La3ScO4Cl4 (I4mm)

This crystal was built from LaOCl (P4/nmm) by replacing 25% of the La by Lu in an ordered pattern, then replacing Lu by Sc.

We optimised the atoms and lattice with plane-wave PBE in VASP, keeping the symmetry. For comparison we relaxed it with the machine-learned potential MACE-MPA-0.

Computing times, on virtual CPUs of a shared server
Method | k-points | Work | Runs | Total CPU time
PBE (VASP) | 5×5×5 | 5 cells of 12 atoms, relaxed | 40 | 5 h
MACE-MPA-0 | n/a | 5 cells of 12 atoms, relaxed, some with phonons and elastic constants | 278 | 4 min
This crystal was computed as one of a series. A total includes any relaxation, mostly from another method's geometry, and further runs for band edges, spin states, other properties or references, whose cells and meshes can differ.

The crystal is tetragonal (I4mm). Its primitive cell in extended XYZ format, in Å:
12
Lattice="-4.0184 4.0184 0 4.0184 4.0184 0 0 -4.0184 -7.1039" pbc="T T T"
O 0 7.962 -0.042
O 0 4.093 -0.042
O -1.935 6.028 -0.042
O 1.935 6.028 -0.042
Cl 2.009 4.018 -2.631
Cl -2.009 4.018 -2.631
Cl 0 -2.009 -4.622
Cl 0 2.009 -4.517
Sc 0 6.028 -0.814
La 0 2.009 -1.321
La -2.009 0 -5.856
La 2.009 0 -5.856

Sc has 4 O at 2.08 Å.

Method | Band gap (eV) | Formation energy (eV/atom) | Volume per atom (Å³) | Harmonic-mean electron mass (m_e)
PBE | 3.98 | −3.091 | 19.12 | 2.203
MACE-MPA-0 | n/a | −3.227 | 18.93 | n/a

In PBE the gap is indirect; the valence edge is mainly O p and Cl p; the conduction edge is mainly Sc d.

At 0 K, MACE-MPA-0 finds it unstable, with imaginary vibration at the zone centre (down to 33i cm⁻¹).